Relaxed structures: TiTaNb5N7

Shear strain was applied to TiTaNb5N7 between [001] and [100]. The strain is the decrease of the right angle between them, in hundredths of a radian. Only the atoms relaxed in the strained cells.

TiTaNb5N7 (I4mm), +1.2% shear strain between [001] and [100], relaxed in PBE (VASP):
{"group": "Cm", "cell": {"a": 31.29, "b": 3.092, "c": 3.092, "beta": 94.98}, "sites": [["N", "2a", 0.0763, 0.5, 0.5795], ["N", "2a", 0.1429, 0, 0.1432], ["N", "2a", 0.2089, 0.5, 0.7061], ["N", "2a", 0.2888, 0, 0.2896], ["N", "2a", 0.3524, 0.5, 0.8493], ["N", "2a", 0.433, 0, 0.4357], ["N", "2a", 0.4979, 0.5, 0.9967], ["Nb", "2a", 0.0061, 0.5, 0.5043], ["Nb", "2a", 0.0711, 0, 0.0745], ["Nb", "2a", 0.2145, 0, 0.2115], ["Nb", "2a", 0.2788, 0.5, 0.7806], ["Nb", "2a", 0.4255, 0.5, 0.9286], ["Ta", "2a", 0.361, 0, 0.3578], ["Ti", "2a", 0.1426, 0.5, 0.643]]}

TiTaNb5N7 (I4mm), +2.4% shear strain between [001] and [100], relaxed in PBE (VASP):
{"group": "Cm", "cell": {"a": 31.255, "b": 3.092, "c": 3.092, "beta": 94.3}, "sites": [["N", "2a", 0.0763, 0.5, 0.5825], ["N", "2a", 0.1429, 0, 0.1434], ["N", "2a", 0.2089, 0.5, 0.7032], ["N", "2a", 0.2888, 0, 0.2904], ["N", "2a", 0.3524, 0.5, 0.8462], ["N", "2a", 0.433, 0, 0.4384], ["N", "2a", 0.4979, 0.5, 0.9954], ["Nb", "2a", 0.0061, 0.5, 0.5022], ["Nb", "2a", 0.0711, 0, 0.0778], ["Nb", "2a", 0.2145, 0, 0.2084], ["Nb", "2a", 0.2788, 0.5, 0.7826], ["Nb", "2a", 0.4255, 0.5, 0.9317], ["Ta", "2a", 0.361, 0, 0.3546], ["Ti", "2a", 0.1426, 0.5, 0.6432]]}

TiTaNb5N7 (I4mm), +3.6% shear strain between [001] and [100], relaxed in PBE (VASP):
{"group": "Cm", "cell": {"a": 31.221, "b": 3.092, "c": 3.092, "beta": 93.62}, "sites": [["N", "2a", 0.0763, 0.5, 0.5854], ["N", "2a", 0.1429, 0, 0.1437], ["N", "2a", 0.209, 0.5, 0.7005], ["N", "2a", 0.2888, 0, 0.2913], ["N", "2a", 0.3524, 0.5, 0.8432], ["N", "2a", 0.433, 0, 0.4411], ["N", "2a", 0.4979, 0.5, 0.9939], ["Nb", "2a", 0.0061, 0.5, 0.4997], ["Nb", "2a", 0.0711, 0, 0.0811], ["Nb", "2a", 0.2145, 0, 0.2054], ["Nb", "2a", 0.2789, 0.5, 0.7849], ["Nb", "2a", 0.4255, 0.5, 0.9351], ["Ta", "2a", 0.361, 0, 0.3513], ["Ti", "2a", 0.1426, 0.5, 0.6434]]}
